Relaxed structures from a DFT study of Na on C's site in SiC (F-43m)

They can include metastable forms and reference structures, such as a clean host or a free molecule. Learned potentials proposed many of the starting structures, and made any amorphous part.

A periodic cell (C35NaSi36, charge -1), relaxed in r2SCAN:
72
Lattice="0 -4.3567 8.7134 8.7134 0 4.3567 -4.3567 8.7134 0" pbc="T T T"
Na 0.163 1.077 1.104
C -1.098 3.287 1.068
Si 2.351 0.027 2.149
Si -2.172 4.364 2.229
Si 0.016 6.533 2.176
Si -0.465 2.707 2.724
C 1.121 -1.021 3.212
C -1.108 1.056 3.3
C 3.332 1.112 3.285
C 1.171 3.287 3.313
C 3.288 5.385 3.261
C -1.088 5.505 3.27
C 1.053 7.618 3.261
Si 6.536 2.194 4.349
Si 2.192 6.529 4.303
Si -2.159 6.58 4.344
Si 0.023 0.012 4.351
Si 4.38 -0.009 4.367
Si -2.169 2.233 4.369
Si 2.216 2.179 4.369
Si -0.028 4.362 4.368
Si 4.381 4.351 4.355
C -3.25 5.456 5.434
C 1.104 5.452 5.429
C 5.465 5.459 5.447
C 3.288 -1.087 5.458
C 1.116 1.079 5.459
C 5.467 1.092 5.454
C -1.072 3.269 5.509
C 3.299 3.264 5.453
C 3.247 7.606 5.472
Si 0.024 -2.183 6.542
Si 0.022 2.181 6.55
Si 4.364 2.182 6.549
Si -2.149 4.361 6.546
Si 2.205 4.371 6.518
Si 0.046 6.537 6.52
Si 4.379 6.559 6.517
Si 2.208 -0.027 6.559
Si 6.528 -0.012 6.551
C 5.46 -1.093 7.63
C -1.047 1.071 7.63
C 3.289 1.067 7.627
C -3.184 3.233 7.586
C 1.133 3.261 7.606
C 5.409 3.275 7.631
C -1.019 5.435 7.596
C 3.291 5.471 7.61
C 1.128 -1.151 7.676
Si 2.348 -2.215 8.737
Si 6.565 -2.173 8.714
Si 0.03 -0.021 8.727
Si 4.4 0.008 8.719
Si -2.145 2.172 8.704
Si 2.202 2.168 8.692
Si 0.061 4.348 8.684
Si 4.351 4.366 8.696
C 3.277 3.258 9.735
C 5.478 -3.279 9.795
C 3.335 -1.081 9.821
C 7.662 -1.085 9.803
C 1.118 1.071 9.808
C 5.46 1.1 9.809
C -1.025 3.255 9.761
Si 4.421 -2.168 10.898
Si 2.212 -0.031 10.896
Si 6.566 0.013 10.884
Si 4.329 2.175 10.885
Si 2.206 4.295 10.895
C 7.613 -3.228 11.958
C 5.486 -1.076 11.98
Si 3.893 3.823 12.529

A periodic cell (C35NaSi36, charge +1), relaxed in r2SCAN:
72
Lattice="0 -4.3567 8.7134 8.7134 0 4.3567 -4.3567 8.7134 0" pbc="T T T"
C -1.148 3.295 1.065
Si -0.156 2.159 2.149
Si -2.214 4.363 2.185
Si 0.034 6.495 2.213
Si 2.603 -0.496 2.721
C 1.073 3.216 3.203
C 1.021 -1.135 3.329
C -1.14 1.085 3.299
C 3.29 1.117 3.283
C -1.103 5.409 3.277
C 3.247 5.439 3.266
C 1.118 7.615 3.277
Si 2.161 2.19 4.342
Si 6.49 2.205 4.346
Si -0.019 4.316 4.347
Si -0.03 0.015 4.376
Si 4.391 -0.013 4.377
Si 8.558 0.037 4.395
Si 4.332 4.365 4.356
Si -2.185 6.481 4.409
Si 2.172 6.515 4.359
C 3.254 -1.088 5.45
C 1.068 1.122 5.427
C 3.248 3.273 5.434
C 1.089 5.426 5.425
C 5.439 1.099 5.46
C -1.112 3.272 5.465
C -3.29 5.431 5.479
C 5.415 5.456 5.459
C 3.22 7.613 5.478
Si -0.03 -2.167 6.534
Si 2.172 0.066 6.496
Si -0.023 2.195 6.548
Si 4.346 2.205 6.529
Si 2.17 4.35 6.539
Si 0.032 6.542 6.521
Si 4.326 6.53 6.548
Si 6.511 0.002 6.557
Si -2.203 4.356 6.563
C 5.458 -1.086 7.635
C 1.02 -1.027 7.574
C -1.12 1.116 7.638
C 3.259 1.132 7.621
C 1.077 3.267 7.629
C 5.427 3.277 7.631
C -1.07 5.423 7.615
C 3.249 5.44 7.633
C -3.304 3.326 7.702
Si 2.609 -1.665 8.173
Si 6.534 -2.17 8.716
Si -0.032 0.024 8.717
Si 4.385 0.055 8.699
Si -2.21 2.194 8.746
Si 2.171 2.194 8.72
Si 6.51 2.204 8.734
Si 0.022 4.349 8.724
Si 4.337 4.354 8.722
C 5.441 -3.264 9.804
Na 2.031 -3.247 9.814
C 3.287 -1.068 9.787
C 7.598 -1.075 9.814
C 1.087 1.079 9.799
C 5.43 1.128 9.833
C -1.073 3.25 9.827
C 3.254 3.275 9.816
Si 4.381 -2.161 10.885
Si 2.166 -0.01 10.873
Si 6.517 0.021 10.905
Si 4.33 2.202 10.921
Si 2.168 4.358 10.892
C 7.574 -3.233 11.973
C 5.419 -1.068 11.978

A periodic cell (C35NaSi36, charge +3), relaxed in r2SCAN:
72
Lattice="0 -4.3567 8.7134 8.7134 0 4.3567 -4.3567 8.7134 0" pbc="T T T"
C -1.144 3.31 1.062
Na 1.641 1.628 1.616
Si -2.241 4.409 2.184
Si 0.054 6.488 2.183
Si -0.388 2.456 2.448
Si 2.453 -0.395 2.458
C 1.058 -1.143 3.313
C -1.141 1.069 3.305
C 3.267 1.062 3.263
C 1.071 3.264 3.255
C -1.094 5.444 3.271
C 3.262 5.433 3.259
C 1.104 7.615 3.266
Si 6.514 2.172 4.342
Si 4.345 4.347 4.344
Si 2.191 6.526 4.348
Si -0.01 -0.002 4.379
Si 4.401 -0.014 4.381
Si 2.167 2.174 4.377
Si -0.012 4.378 4.39
Si -2.181 6.486 4.416
C 3.273 -1.091 5.449
C 1.069 1.104 5.43
C 3.263 3.259 5.431
C 1.12 5.437 5.428
C 5.418 5.458 5.431
C 5.451 1.097 5.452
C -1.1 3.265 5.452
C -3.279 5.425 5.467
C 3.265 7.626 5.459
Si -0.018 -2.186 6.519
Si 6.525 -0.004 6.525
Si 2.185 0.059 6.487
Si -0.012 2.182 6.543
Si 4.356 2.188 6.528
Si -2.193 4.341 6.537
Si 2.186 4.344 6.534
Si 0.065 6.539 6.491
Si 4.333 6.52 6.53
C 5.451 -1.09 7.618
C 1.063 -1.05 7.571
C -1.099 1.081 7.618
C 3.269 1.097 7.614
C -3.26 3.262 7.629
C 1.088 3.262 7.618
C 5.435 3.274 7.627
C -1.049 5.42 7.58
C 3.263 5.438 7.62
Si 2.465 -1.889 8.316
Si 6.542 -2.184 8.703
Si -0.006 0.022 8.705
Si 4.387 0.034 8.694
Si -2.191 2.158 8.701
Si 2.184 2.185 8.705
Si 0.031 4.351 8.711
Si 4.339 4.355 8.718
Si 6.478 2.193 8.767
C 5.457 -3.277 9.792
C 3.271 -1.096 9.778
C 7.615 -1.093 9.797
C 1.102 1.073 9.784
C 5.428 1.086 9.83
C -1.049 3.213 9.775
C 3.265 3.262 9.806
Si 4.394 -2.198 10.871
Si 2.176 0.025 10.874
Si 6.53 -0.012 10.895
Si 4.342 2.174 10.893
Si 2.186 4.351 10.886
C 7.621 -3.256 11.983
C 5.431 -1.101 11.972
Si 4.318 4.32 13.035

A periodic cell (C35NaSi36, atomic moments summing to 0.5 μB), relaxed in r2SCAN:
72
Lattice="0 -4.3567 8.7134 8.7134 0 4.3567 -4.3567 8.7134 0" pbc="T T T"
C -1.148 3.293 1.066
Si -0.156 2.16 2.153
Si -2.21 4.362 2.186
Si 0.007 6.517 2.223
Si 2.629 -0.522 2.714
C 1.072 3.217 3.21
C 1.017 -1.132 3.324
C -1.141 1.087 3.302
C 3.291 1.116 3.29
C -1.102 5.394 3.277
C 3.249 5.442 3.27
C 1.126 7.617 3.276
Si 2.163 2.182 4.342
Si 6.49 2.202 4.349
Si -0.021 4.315 4.349
Si -0.025 0.013 4.372
Si 4.379 -0.024 4.369
Si 8.557 0.038 4.39
Si 4.334 4.365 4.355
Si -2.169 6.501 4.393
Si 2.17 6.517 4.359
C 1.076 1.113 5.433
C 3.249 3.274 5.431
C 1.086 5.43 5.427
C 3.261 -1.087 5.453
C 5.44 1.097 5.461
C -1.115 3.267 5.465
C -3.284 5.439 5.475
C 5.419 5.459 5.457
C 3.221 7.614 5.474
Si -0.025 -2.163 6.536
Si 4.373 -2.158 6.533
Si 2.187 0.047 6.516
Si -0.018 2.19 6.544
Si 4.345 2.206 6.531
Si 2.169 4.351 6.535
Si 4.328 6.535 6.549
Si 6.512 0.002 6.559
Si -2.202 4.361 6.561
C 5.468 -1.087 7.637
C 1.013 -1.027 7.58
C -1.119 1.113 7.632
C 3.257 1.148 7.622
C 1.079 3.268 7.625
C 5.427 3.279 7.631
C -1.073 5.425 7.611
C 3.249 5.439 7.63
C -3.309 3.323 7.691
Si 2.621 -1.648 8.191
Si 6.536 -2.168 8.716
Si -0.03 0.024 8.719
Si 4.356 0.03 8.688
Si -2.206 2.197 8.734
Si 2.169 2.195 8.721
Si 6.506 2.201 8.734
Si 0.015 4.35 8.711
Si 4.34 4.359 8.723
Na 2.029 -3.26 9.821
C 5.436 -3.262 9.803
C 3.284 -1.067 9.826
C 7.599 -1.075 9.813
C 1.083 1.085 9.807
C 5.422 1.121 9.825
C -1.072 3.249 9.789
C 3.253 3.279 9.813
Si 4.374 -2.162 10.897
Si 2.164 -0.007 10.881
Si 6.515 0.02 10.9
Si 4.328 2.199 10.913
Si 2.166 4.358 10.89
C 7.573 -3.233 11.97
C 5.424 -1.068 11.981

A periodic cell (C35NaSi36, charge +2, atomic moments summing to 0.4 μB), relaxed in r2SCAN:
72
Lattice="0 -4.3567 8.7134 8.7134 0 4.3567 -4.3567 8.7134 0" pbc="T T T"
C -1.141 3.297 1.069
Si -0.154 2.175 2.166
Si -2.217 4.366 2.184
Si 0.042 6.485 2.205
Si 2.563 -0.472 2.683
C 1.073 3.222 3.209
C 1.032 -1.143 3.336
C -1.135 1.084 3.298
C 3.284 1.098 3.286
C -1.104 5.422 3.278
C 3.25 5.439 3.264
C 1.107 7.616 3.276
Si 2.157 2.189 4.346
Si 6.497 2.205 4.348
Si -0.029 0.017 4.38
Si 4.409 -0.004 4.392
Si 8.559 0.019 4.377
Si -0.017 4.324 4.351
Si 4.331 4.361 4.358
Si -2.191 6.468 4.426
Si 2.173 6.512 4.358
C 3.26 -1.085 5.449
C 1.061 1.127 5.428
C 3.248 3.265 5.437
C 1.095 5.422 5.423
C 5.449 1.104 5.462
C -1.114 3.279 5.466
C -3.296 5.428 5.483
C 5.414 5.452 5.456
C 3.223 7.61 5.476
Si -0.032 -2.17 6.531
Si 2.168 0.081 6.482
Si -0.028 2.197 6.549
Si 4.353 2.202 6.531
Si 2.172 4.348 6.538
Si 0.05 6.538 6.503
Si 4.327 6.522 6.544
Si 6.518 0.005 6.554
Si -2.208 4.359 6.562
C 5.449 -1.083 7.631
C 1.033 -1.022 7.568
C -1.118 1.114 7.641
C 3.261 1.12 7.619
C 1.074 3.271 7.631
C 5.428 3.278 7.635
C -1.073 5.444 7.612
C 3.248 5.441 7.632
C -3.297 3.32 7.698
Si 2.581 -1.681 8.205
Si 6.535 -2.17 8.717
Si -0.029 0.026 8.719
Si 4.396 0.064 8.707
Si -2.213 2.185 8.746
Si 2.169 2.19 8.718
Si 6.511 2.204 8.737
Si 0.025 4.359 8.727
Si 4.332 4.354 8.724
C 5.443 -3.262 9.801
Na 2.006 -3.247 9.803
C 3.286 -1.067 9.787
C 7.6 -1.074 9.813
C 1.091 1.078 9.797
C 5.435 1.127 9.836
C -1.077 3.25 9.83
C 3.251 3.271 9.815
Si 4.385 -2.17 10.883
Si 2.165 -0.006 10.876
Si 6.519 0.02 10.907
Si 4.332 2.198 10.916
Si 2.167 4.36 10.888
C 7.575 -3.235 11.974
C 5.417 -1.073 11.978

A periodic cell (C35NaSi36, charge +4, atomic moments summing to 0.4 μB), relaxed in r2SCAN:
72
Lattice="0 -4.3567 8.7134 8.7134 0 4.3567 -4.3567 8.7134 0" pbc="T T T"
C -1.123 3.301 1.065
Na 1.469 1.46 1.472
Si -2.241 4.411 2.188
Si 0.056 6.487 2.184
Si 2.52 -0.408 2.52
Si -0.404 2.523 2.511
C 1.065 -1.121 3.301
C -1.119 1.077 3.295
C 3.268 1.082 3.263
C 1.086 3.264 3.258
C -1.09 5.446 3.274
C 3.263 5.433 3.259
C 1.104 7.619 3.269
Si 4.348 4.345 4.346
Si 2.176 6.507 4.344
Si -0.003 0.006 4.387
Si 4.407 -0.007 4.391
Si 2.17 2.177 4.379
Si 6.512 2.178 4.353
Si -0.01 4.384 4.402
Si -2.176 6.489 4.418
C 1.074 1.107 5.437
C 3.265 3.263 5.434
C 1.115 5.436 5.442
C 5.423 5.457 5.433
C 3.276 -1.088 5.451
C 5.454 1.101 5.454
C -1.098 3.27 5.458
C -3.279 5.431 5.464
C 3.264 7.624 5.465
Si -0.006 -2.18 6.515
Si 6.525 0.011 6.529
Si 2.19 0.065 6.489
Si -0.008 2.185 6.549
Si 4.356 2.192 6.53
Si 2.192 4.343 6.541
Si -2.191 4.354 6.531
Si 0.067 6.547 6.496
Si 4.346 6.516 6.534
C 1.069 -1.059 7.589
C 5.459 -1.085 7.619
C -1.094 1.085 7.625
C 3.274 1.099 7.619
C -3.252 3.258 7.623
C 1.089 3.266 7.622
C 5.438 3.275 7.629
C -1.061 5.426 7.597
C 3.268 5.444 7.621
Si 2.513 -1.841 8.311
Si 6.55 -2.177 8.706
Si 0.002 0.029 8.71
Si 4.396 0.038 8.693
Si -2.186 2.153 8.711
Si 2.183 2.187 8.704
Si 0.034 4.356 8.713
Si 4.341 4.359 8.716
Si 6.481 2.2 8.771
C 5.455 -3.267 9.79
C 3.267 -1.098 9.793
C 7.624 -1.09 9.802
C 1.105 1.078 9.787
C 5.441 1.081 9.825
C -1.06 3.231 9.78
C 3.268 3.263 9.804
Si 4.392 -2.193 10.875
Si 2.175 0.02 10.874
Si 6.539 -0.012 10.901
Si 4.337 2.156 10.875
Si 2.168 4.348 10.864
C 7.618 -3.249 11.978
C 5.438 -1.099 11.975
Si 4.191 4.193 12.903

A periodic cell (C35NaSi36, charge +4, atomic moments summing to 0.4 μB), relaxed in r2SCAN:
72
Lattice="0 -4.3567 8.7134 8.7134 0 4.3567 -4.3567 8.7134 0" pbc="T T T"
C -1.14 3.318 1.065
Na 1.338 1.335 1.379
Si -2.259 4.427 2.188
Si 0.033 6.505 2.183
Si 2.526 -0.39 2.546
Si -0.412 2.557 2.519
C 1.047 -1.095 3.296
C -1.13 1.1 3.29
C 3.255 1.111 3.268
C 1.074 3.288 3.263
C 3.242 5.45 3.258
C -1.111 5.464 3.274
C 1.081 7.638 3.268
Si 4.327 4.363 4.348
Si 2.148 6.52 4.341
Si -0.017 0.03 4.386
Si 4.387 0.015 4.395
Si 2.154 2.199 4.376
Si 6.489 2.201 4.354
Si -0.032 4.403 4.403
Si -2.196 6.511 4.416
C 1.057 1.13 5.439
C 3.244 3.283 5.438
C 1.09 5.457 5.446
C 5.404 5.476 5.433
C 3.255 -1.068 5.452
C 5.436 1.121 5.456
C -1.119 3.291 5.462
C -3.299 5.452 5.464
C 3.241 7.641 5.466
Si -0.024 -2.156 6.512
Si 4.399 -2.143 6.503
Si 6.506 0.034 6.532
Si 2.171 0.083 6.492
Si 4.336 2.212 6.531
Si -2.211 4.377 6.531
Si 2.171 4.366 6.543
Si 4.331 6.536 6.535
Si -0.028 2.205 6.551
C 5.442 -1.063 7.62
C 1.049 -1.042 7.593
C -1.113 1.106 7.628
C 3.254 1.119 7.619
C -3.272 3.275 7.621
C 1.069 3.287 7.623
C 5.416 3.295 7.629
C -1.088 5.448 7.604
C 3.249 5.466 7.622
Si 2.493 -1.815 8.33
Si 6.532 -2.155 8.707
Si -0.017 0.047 8.712
Si 4.377 0.058 8.692
Si -2.204 2.173 8.715
Si 2.163 2.207 8.702
Si 0.011 4.377 8.711
Si 4.322 4.379 8.716
Si 6.465 2.223 8.767
C 5.432 -3.245 9.788
C 3.252 -1.075 9.802
C 7.606 -1.065 9.8
C 1.086 1.098 9.788
C 5.425 1.101 9.822
C -1.082 3.257 9.782
C 3.247 3.283 9.803
Si 4.37 -2.17 10.878
Si 2.155 0.033 10.874
Si 6.521 0.009 10.902
Si 4.315 2.17 10.869
Si 2.139 4.367 10.857
C 7.593 -3.225 11.973
C 5.419 -1.076 11.976
Si 4.113 4.16 12.845

A periodic cell (C35NaSi36, charge +4, atomic moments summing to 0.4 μB), relaxed in r2SCAN:
72
Lattice="0 -4.3567 8.7134 8.7134 0 4.3567 -4.3567 8.7134 0" pbc="T T T"
Na 1.123 1.118 1.07
C -1.111 3.258 1.059
Si -2.238 4.371 2.182
Si 0.029 6.468 2.172
Si 2.508 -0.37 2.51
Si -0.354 2.5 2.509
C 3.256 5.404 3.248
C 1.058 -1.129 3.279
C -1.109 1.056 3.277
C 3.274 1.085 3.265
C 1.101 3.254 3.265
C -1.099 5.417 3.264
C 1.086 7.591 3.256
Si 4.344 4.319 4.341
Si 2.144 6.461 4.33
Si -0.006 -0.016 4.376
Si 4.392 -0.03 4.379
Si 2.17 2.158 4.368
Si 6.502 2.152 4.35
Si -0.022 4.357 4.392
Si -2.182 6.474 4.391
C 3.267 -1.113 5.438
C 1.071 1.083 5.43
C 5.444 1.074 5.446
C 3.258 3.243 5.431
C -3.284 5.41 5.446
C 1.094 5.41 5.441
C 5.422 5.427 5.428
C -1.105 3.246 5.452
C 3.244 7.588 5.456
Si -0.007 -2.205 6.5
Si 2.183 0.031 6.484
Si 6.516 -0.007 6.523
Si -0.015 2.16 6.541
Si 4.346 2.168 6.522
Si -2.2 4.335 6.515
Si 2.182 4.321 6.535
Si 0.047 6.527 6.495
Si 4.345 6.489 6.526
C 1.063 -1.098 7.595
C 5.455 -1.107 7.609
C -1.099 1.06 7.618
C 3.265 1.073 7.61
C -3.261 3.224 7.606
C 1.076 3.245 7.613
C 5.428 3.248 7.619
C -1.085 5.406 7.6
C 3.26 5.423 7.612
Si 2.527 -1.842 8.337
Si 6.544 -2.197 8.698
Si -0.004 0.002 8.704
Si 4.392 0.015 8.681
Si -2.192 2.123 8.706
Si 2.167 2.16 8.689
Si 0.017 4.335 8.701
Si 4.336 4.336 8.701
Si 6.483 2.181 8.75
C 5.438 -3.284 9.776
C 3.276 -1.105 9.802
C 7.62 -1.111 9.795
C 1.092 1.057 9.781
C 5.445 1.054 9.805
C -1.084 3.226 9.771
C 3.257 3.236 9.785
Si 4.327 2.112 10.842
Si 2.136 4.318 10.833
Si 4.379 -2.206 10.872
Si 2.167 -0.01 10.865
Si 6.535 -0.037 10.895
C 7.602 -3.275 11.96
C 5.437 -1.121 11.971
Si 4.018 4.002 12.734

A periodic cell (C35NaSi36, charge +3), relaxed in r2SCAN:
72
Lattice="0 -4.3567 8.7134 8.7134 0 4.3567 -4.3567 8.7134 0" pbc="T T T"
C -1.165 3.347 1.034
Na 1.235 1.212 1.869
Si -2.269 4.44 2.156
Si 0.07 6.48 2.153
Si 2.61 -0.455 2.527
Si -0.456 2.618 2.498
C 3.248 5.448 3.235
C 1.093 7.631 3.249
C 1.081 -1.095 3.27
C -1.119 1.117 3.265
C 3.28 1.078 3.267
C 1.068 3.292 3.256
C -1.103 5.463 3.252
Si 6.498 2.196 4.319
Si 4.335 4.367 4.319
Si 2.187 6.544 4.332
Si -0.007 0.03 4.368
Si 4.406 0.005 4.394
Si 2.166 2.189 4.375
Si -0.01 4.412 4.396
Si -2.188 6.502 4.415
C 3.266 -1.078 5.441
C 1.073 1.114 5.425
C 5.452 1.12 5.443
C -1.108 3.282 5.429
C 3.262 3.28 5.417
C -3.295 5.443 5.446
C 1.11 5.476 5.428
C 5.404 5.487 5.407
C 3.283 7.683 5.425
Si -0.032 -2.151 6.491
Si 4.383 -2.157 6.512
Si 2.172 0.041 6.501
Si 6.523 0.027 6.512
Si -0.016 2.197 6.521
Si 4.341 2.195 6.518
Si -2.193 4.359 6.514
Si 2.18 4.368 6.515
Si 4.335 6.557 6.502
C 1.051 -1.05 7.561
C 5.444 -1.069 7.601
C -1.11 1.102 7.592
C 3.257 1.099 7.601
C -3.269 3.265 7.58
C 1.083 3.279 7.594
C 5.425 3.292 7.608
C -1.075 5.435 7.572
C 3.262 5.467 7.595
Si 2.238 -2.086 8.492
Si 6.529 -2.162 8.679
Si -0.013 0.034 8.669
Si 4.335 0.001 8.679
Si -2.199 2.177 8.675
Si 2.174 2.193 8.679
Si 0.017 4.37 8.68
Si 4.327 4.376 8.697
Si 6.46 2.203 8.753
C -1.039 3.215 9.75
C 5.438 -3.257 9.764
C 3.218 -1.13 9.778
C 7.605 -1.067 9.763
C 1.101 1.071 9.76
C 5.402 1.082 9.796
C 3.249 3.278 9.779
Si 2.159 4.371 10.847
Si 4.363 -2.187 10.85
Si 2.168 0.008 10.855
Si 6.515 0.008 10.868
Si 4.326 2.176 10.857
C 7.586 -3.227 11.931
C 5.418 -1.082 11.946
Si 4.299 4.341 12.914

A periodic cell (C35NaSi36, charge +3), relaxed in r2SCAN:
72
Lattice="0 -4.3567 8.7134 8.7134 0 4.3567 -4.3567 8.7134 0" pbc="T T T"
Na 0.263 1.077 1.122
C -1.09 3.284 1.109
Si 2.355 -0.043 2.216
Si -2.228 4.413 2.192
Si 0.023 6.518 2.167
Si -0.345 2.635 2.636
C 1.102 -1.042 3.223
C -1.087 1.107 3.286
C 3.317 1.113 3.282
C 1.139 3.327 3.332
C 3.283 5.436 3.262
C -1.079 5.455 3.274
C 1.091 7.616 3.263
Si 2.143 6.486 4.343
Si 0.035 0.016 4.372
Si 4.375 -0.003 4.371
Si 2.21 2.172 4.386
Si 6.516 2.169 4.372
Si 4.377 4.347 4.352
Si 0.009 4.424 4.432
Si -2.167 6.557 4.356
C 3.283 -1.091 5.45
C 3.292 3.273 5.446
C -3.252 5.453 5.434
C 5.448 5.463 5.427
C 3.268 7.618 5.423
C 1.113 1.086 5.457
C 5.451 1.092 5.455
C -1.07 3.267 5.453
C 1.117 5.457 5.476
Si 0.031 -2.183 6.522
Si 4.39 -2.162 6.535
Si 2.201 -0.008 6.547
Si 6.517 0.015 6.528
Si 0.03 2.173 6.545
Si 4.359 2.182 6.54
Si -2.161 4.374 6.512
Si 2.214 4.354 6.546
Si 4.379 6.54 6.521
C 5.475 -1.086 7.621
C -1.056 1.076 7.628
C 3.288 1.077 7.629
C -3.217 3.205 7.552
C 1.12 3.263 7.618
C 5.447 3.271 7.633
C -1.047 5.425 7.601
C 3.294 5.462 7.616
C 1.104 -1.135 7.668
Si 6.567 -2.171 8.707
Si 2.34 -2.148 8.676
Si 0.034 0.004 8.726
Si 4.384 -0.006 8.699
Si -2.145 2.156 8.705
Si 2.192 2.166 8.702
Si 0.039 4.348 8.69
Si 4.364 4.372 8.71
Si 6.497 2.194 8.767
C 5.456 -3.257 9.779
C 3.317 -1.081 9.819
C 7.658 -1.088 9.799
C 1.113 1.079 9.806
C 5.47 1.053 9.8
C -1.042 3.246 9.768
C 3.281 3.259 9.794
Si 4.364 2.102 10.82
Si 2.135 4.344 10.834
Si 4.401 -2.168 10.897
Si 2.202 0.006 10.879
Si 6.578 -0.012 10.898
C 7.623 -3.278 11.961
C 5.487 -1.089 11.985
Si 4.03 3.923 12.618

A periodic cell (C35NaSi36, charge +2, atomic moments summing to 0.4 μB), relaxed in r2SCAN:
72
Lattice="0 -4.3567 8.7134 8.7134 0 4.3567 -4.3567 8.7134 0" pbc="T T T"
C -1.104 3.291 1.085
Na 0.21 1.012 1.245
Si 2.37 -0.009 2.173
Si -2.22 4.405 2.192
Si 0.023 6.52 2.162
Si -0.42 2.697 2.674
C 1.111 -1.02 3.2
C -1.109 1.103 3.291
C 3.323 1.116 3.279
C 1.14 3.321 3.323
C 3.28 5.437 3.258
C -1.085 5.475 3.266
C 1.085 7.619 3.256
Si 4.375 4.355 4.349
Si 2.146 6.497 4.334
Si -2.167 6.573 4.345
Si 0.028 0.025 4.359
Si 4.377 0.001 4.367
Si 2.206 2.18 4.374
Si 6.519 2.184 4.361
Si -0.001 4.414 4.413
C 3.282 -1.083 5.446
C 5.453 1.099 5.449
C 3.29 3.277 5.442
C -3.255 5.462 5.429
C 5.447 5.471 5.428
C 3.256 7.625 5.427
C 1.111 1.089 5.453
C -1.075 3.273 5.466
C 1.106 5.463 5.464
Si 0.03 -2.174 6.526
Si 4.381 -2.159 6.533
Si 6.505 0.015 6.534
Si 0.027 2.181 6.542
Si 4.357 2.187 6.537
Si -2.158 4.381 6.517
Si 2.211 4.365 6.533
Si 4.376 6.555 6.514
Si 2.199 -0.012 6.55
C 5.462 -1.081 7.621
C -1.055 1.081 7.624
C 3.285 1.08 7.623
C -3.22 3.219 7.557
C 1.129 3.267 7.61
C 5.428 3.28 7.629
C -1.045 5.435 7.596
C 3.292 5.473 7.609
C 1.11 -1.138 7.669
Si 2.312 -2.199 8.724
Si 6.564 -2.161 8.701
Si 0.028 -0.005 8.721
Si 4.376 -0.002 8.701
Si -2.148 2.164 8.7
Si 2.193 2.168 8.697
Si 0.043 4.351 8.674
Si 4.357 4.379 8.705
Si 6.501 2.208 8.754
C 5.455 -3.253 9.773
C 3.315 -1.079 9.816
C 7.657 -1.081 9.795
C 1.113 1.078 9.801
C 5.463 1.066 9.798
C -1.032 3.248 9.757
C 3.275 3.266 9.788
Si 4.358 2.116 10.826
Si 2.137 4.346 10.836
Si 4.4 -2.158 10.893
Si 2.199 -0.003 10.88
Si 6.573 -0.001 10.894
C 7.615 -3.263 11.953
C 5.48 -1.08 11.979
Si 4.003 3.925 12.604
